Monoclinic Rb2K2AgAuAs2 from first principles

This crystal was derived from RbKAgP (Ama2) by making a 2 + 2 superlattice of Ag and Au (100) planes (on the ordered crystal's own axes), then replacing P by As.

The geometry is from HSE06 (VASP, 450 eV cutoff) under symmetry constraints. Values from r2SCAN (VASP) and the machine-learned potential PET-MAD-S 1.6 follow a separate relaxation.

Computing times, on virtual CPUs of a shared Intel Xeon server
Method | k-points | One run
HSE06 (VASP) | 2×2×1 | 6.8 min on 4 CPUs
r2SCAN (VASP) | 4×4×2 | 4.3 min on 6 CPUs
revM11 (VASP) | 2×2×1 | 4.7 min on 6 CPUs
PET-MAD-S 1.6 | n/a | under 1 s on 1 CPU
One run is the wall time to compute the 16-atom cell from scratch, at fixed geometry with those k-points, plus any analysis of its bands, orbitals and charges, which differs between methods. Semilocal runs correct the energies, forces and stresses of HSE06 (VASP) for a coarse k-mesh, and a single run's time leaves them out.

The HSE06 k-mesh is coarse, which can put its gap about 0.1 eV off.

The crystal is monoclinic (Pm). Its primitive cell in fractional coordinates:
a, b, c = 6.494, 6.489, 12.569 Å; α, β, γ = 90°, 90°, 105.11°
As 0.5751 0.9096 0.125
As 0.5867 0.9252 0.625
As 0.0802 0.4178 0.3754
As 0.0802 0.4178 0.8746
K 0.8118 0.4921 0.125
K 0.7988 0.4859 0.625
K 0.5107 0.1962 0.3728
K 0.5107 0.1962 0.8772
Rb 0.1491 0.1487 0.125
Rb 0.1438 0.1437 0.625
Rb 0.8537 0.8541 0.3733
Rb 0.8537 0.8541 0.8767
Au 0.3277 0.674 0.9955
Au 0.3277 0.674 0.2545
Ag 0.327 0.6734 0.5026
Ag 0.327 0.6734 0.7474

Method | Band gap (eV) | Formation energy (eV/atom) | Volume per atom (Å³) | Bulk modulus (GPa)
HSE06 | 1.73 | −0.489 | 31.96 | n/a
r2SCAN | 1.37 | −0.553 | 31.34 | n/a
PET-MAD-S 1.6 | n/a | −0.550 | 31.25 | 21

In HSE06 the gap is nearly direct; the valence edge is mainly As p. revM11 typically makes a semiconductor's gap 4.3 eV too wide. The hybrid revM11 in the program VASP disagrees on the band gap, giving 5.57 eV.

At 0 K, PET-MAD-S 1.6 finds no imaginary vibration in a supercell of 64 atoms.